Relaxed structures: HfZrAl4

In HfZrAl4, every Hf atom was replaced by Ti, Nb or Ta. Each began in the structure of HfZrAl4, and the atoms and the lattice relaxed within its symmetry.

HfZrAl4 (F-43m), relaxed in PBEsol (GPAW):
{"group": "F-43m", "cell": {"a": 7.442}, "sites": [["Al", "16e", 0.1251, 0.1251, 0.6251], ["Hf", "4a", 0, 0, 0], ["Zr", "4c", 0.25, 0.25, 0.25]]}

HfZrAl4 (F-43m), relaxed in LDA (VASP):
{"group": "F-43m", "cell": {"a": 7.384}, "sites": [["Al", "16e", 0.1251, 0.1251, 0.6251], ["Hf", "4a", 0, 0, 0], ["Zr", "4c", 0.25, 0.25, 0.25]]}

HfZrAl4 (F-43m), relaxed in SCAN (VASP):
{"group": "F-43m", "cell": {"a": 7.448}, "sites": [["Al", "16e", 0.1251, 0.1251, 0.6251], ["Hf", "4a", 0, 0, 0], ["Zr", "4c", 0.25, 0.25, 0.25]]}

HfZrAl4 (F-43m), relaxed in vdW-DF2 (SIESTA):
{"group": "F-43m", "cell": {"a": 7.599}, "sites": [["Al", "16e", 0.1251, 0.1251, 0.6251], ["Hf", "4a", 0, 0, 0], ["Zr", "4c", 0.25, 0.25, 0.25]]}

TiZrAl4 (F-43m), relaxed in PBEsol (GPAW):
{"group": "F-43m", "cell": {"a": 7.355}, "sites": [["Al", "16e", 0.1251, 0.1251, 0.6251], ["Ti", "4a", 0, 0, 0], ["Zr", "4c", 0.25, 0.25, 0.25]]}

NbZrAl4 (F-43m), relaxed in PBEsol (GPAW):
{"group": "F-43m", "cell": {"a": 7.335}, "sites": [["Al", "16e", 0.1249, 0.1249, 0.6249], ["Nb", "4a", 0, 0, 0], ["Zr", "4c", 0.25, 0.25, 0.25]]}

TaZrAl4 (F-43m), relaxed in PBEsol (GPAW):
{"group": "F-43m", "cell": {"a": 7.324}, "sites": [["Al", "16e", 0.1251, 0.1251, 0.6251], ["Ta", "4a", 0, 0, 0], ["Zr", "4c", 0.25, 0.25, 0.25]]}

TaZrAl4 (F-43m), relaxed in LDA (VASP):
{"group": "F-43m", "cell": {"a": 7.271}, "sites": [["Al", "16e", 0.1251, 0.1251, 0.6251], ["Ta", "4a", 0, 0, 0], ["Zr", "4c", 0.25, 0.25, 0.25]]}

TaZrAl4 (F-43m), relaxed in SCAN (VASP):
{"group": "F-43m", "cell": {"a": 7.326}, "sites": [["Al", "16e", 0.1251, 0.1251, 0.6251], ["Ta", "4a", 0, 0, 0], ["Zr", "4c", 0.25, 0.25, 0.25]]}

TaZrAl4 (F-43m), relaxed in vdW-DF2 (SIESTA):
{"group": "F-43m", "cell": {"a": 7.481}, "sites": [["Al", "16e", 0.1251, 0.1251, 0.6251], ["Ta", "4a", 0, 0, 0], ["Zr", "4c", 0.25, 0.25, 0.25]]}

TaZrAl4 (F-43m), held on the lattice of HfZrAl4, relaxed in r2SCAN (VASP):
{"group": "F-43m", "cell": {"a": 7.46}, "sites": [["Al", "16e", 0.1251, 0.1251, 0.6251], ["Ta", "4a", 0, 0, 0], ["Zr", "4c", 0.25, 0.25, 0.25]]}

TaZrAl4 (F-43m), held on the lattice of HfZrAl4, relaxed in PBEsol (GPAW):
{"group": "F-43m", "cell": {"a": 7.442}, "sites": [["Al", "16e", 0.1251, 0.1251, 0.6251], ["Ta", "4a", 0, 0, 0], ["Zr", "4c", 0.25, 0.25, 0.25]]}
